Relaxed structures: RuAl

Hydrostatic pressure was applied to RuAl. The atoms and the lattice relaxed at each pressure.

RuAl (Pm-3m), at 2.5 GPa, relaxed in PBE (VASP):
{"group": "Pm-3m", "cell": {"a": 2.991}, "sites": [["Al", "1a", 0, 0, 0], ["Ru", "1b", 0.5, 0.5, 0.5]]}

RuAl (Pm-3m), at 2.5 GPa, relaxed in LDA (Quantum ESPRESSO):
{"group": "Pm-3m", "cell": {"a": 2.944}, "sites": [["Al", "1a", 0, 0, 0], ["Ru", "1b", 0.5, 0.5, 0.5]]}

RuAl (Pm-3m), at 2.5 GPa, relaxed in RPBE (SIESTA):
{"group": "Pm-3m", "cell": {"a": 3.009}, "sites": [["Al", "1a", 0, 0, 0], ["Ru", "1b", 0.5, 0.5, 0.5]]}

RuAl (Pm-3m), at 5 GPa, relaxed in PBE (VASP):
{"group": "Pm-3m", "cell": {"a": 2.98}, "sites": [["Al", "1a", 0, 0, 0], ["Ru", "1b", 0.5, 0.5, 0.5]]}

RuAl (Pm-3m), at 5 GPa, relaxed in LDA (Quantum ESPRESSO):
{"group": "Pm-3m", "cell": {"a": 2.934}, "sites": [["Al", "1a", 0, 0, 0], ["Ru", "1b", 0.5, 0.5, 0.5]]}

RuAl (Pm-3m), at 5 GPa, relaxed in RPBE (SIESTA):
{"group": "Pm-3m", "cell": {"a": 2.997}, "sites": [["Al", "1a", 0, 0, 0], ["Ru", "1b", 0.5, 0.5, 0.5]]}

RuAl (Pm-3m), at 7.5 GPa, relaxed in PBE (VASP):
{"group": "Pm-3m", "cell": {"a": 2.969}, "sites": [["Al", "1a", 0, 0, 0], ["Ru", "1b", 0.5, 0.5, 0.5]]}

RuAl (Pm-3m), at 7.5 GPa, relaxed in LDA (Quantum ESPRESSO):
{"group": "Pm-3m", "cell": {"a": 2.925}, "sites": [["Al", "1a", 0, 0, 0], ["Ru", "1b", 0.5, 0.5, 0.5]]}

RuAl (Pm-3m), at 7.5 GPa, relaxed in r2SCAN (VASP):
{"group": "Pm-3m", "cell": {"a": 2.954}, "sites": [["Al", "1a", 0, 0, 0], ["Ru", "1b", 0.5, 0.5, 0.5]]}

RuAl (Pm-3m), at 7.5 GPa, relaxed in RPBE (SIESTA):
{"group": "Pm-3m", "cell": {"a": 2.986}, "sites": [["Al", "1a", 0, 0, 0], ["Ru", "1b", 0.5, 0.5, 0.5]]}
